Relaxed structures: GaBO2S

Shear strain was applied to GaBO2S between [010] and [001]. The strain is the decrease of the right angle between them, in hundredths of a radian. Indices refer to the conventional cell of the ordered crystal (Ima2). Only the atoms relaxed in the strained cells.

GaBO2S (Ima2), +1.2% shear strain between [010] and [001], relaxed in PBEsol (VASP):
{"group": "Cm", "cell": {"a": 10.874, "b": 4.783, "c": 6.191, "beta": 124.01}, "sites": [["B", "2a", 0.2893, 0, 0.4191], ["B", "2a", 0.3974, 0.5, 0.5301], ["Ga", "2a", 0.2061, 0, 0.7664], ["Ga", "2a", 0.4799, 0.5, 0.0423], ["O", "2a", 0.0317, 0, 0.7791], ["O", "2a", 0.1541, 0, 0.4002], ["O", "4b", 0.3446, 0.2501, 0.4034], ["S", "2a", 0.23, 0.5, 0.7942], ["S", "2a", 0.4555, 0, 0.0286]]}

GaBO2S (Ima2), +2.4% shear strain between [010] and [001], relaxed in PBEsol (VASP):
{"group": "Cm", "cell": {"a": 10.813, "b": 4.783, "c": 6.191, "beta": 123.54}, "sites": [["B", "2a", 0.2895, 0, 0.4179], ["B", "2a", 0.3972, 0.5, 0.5326], ["Ga", "2a", 0.2055, 0, 0.7648], ["Ga", "2a", 0.4796, 0.5, 0.0433], ["O", "2a", 0.0315, 0, 0.7802], ["O", "2a", 0.1537, 0, 0.3989], ["O", "4b", 0.3462, 0.2501, 0.4053], ["S", "2a", 0.2295, 0.5, 0.7856], ["S", "2a", 0.4543, 0, 0.033]]}

GaBO2S (Ima2), +3.6% shear strain between [010] and [001], relaxed in PBEsol (VASP):
{"group": "Cm", "cell": {"a": 10.752, "b": 4.783, "c": 6.192, "beta": 123.07}, "sites": [["B", "2a", 0.2899, 0, 0.417], ["B", "2a", 0.3965, 0.5, 0.536], ["Ga", "2a", 0.2047, 0, 0.7631], ["Ga", "2a", 0.4793, 0.5, 0.0448], ["O", "2a", 0.0315, 0, 0.7817], ["O", "2a", 0.1532, 0, 0.3974], ["O", "4b", 0.3479, 0.2502, 0.4076], ["S", "2a", 0.2295, 0.5, 0.7745], ["S", "2a", 0.4527, 0, 0.0372]]}
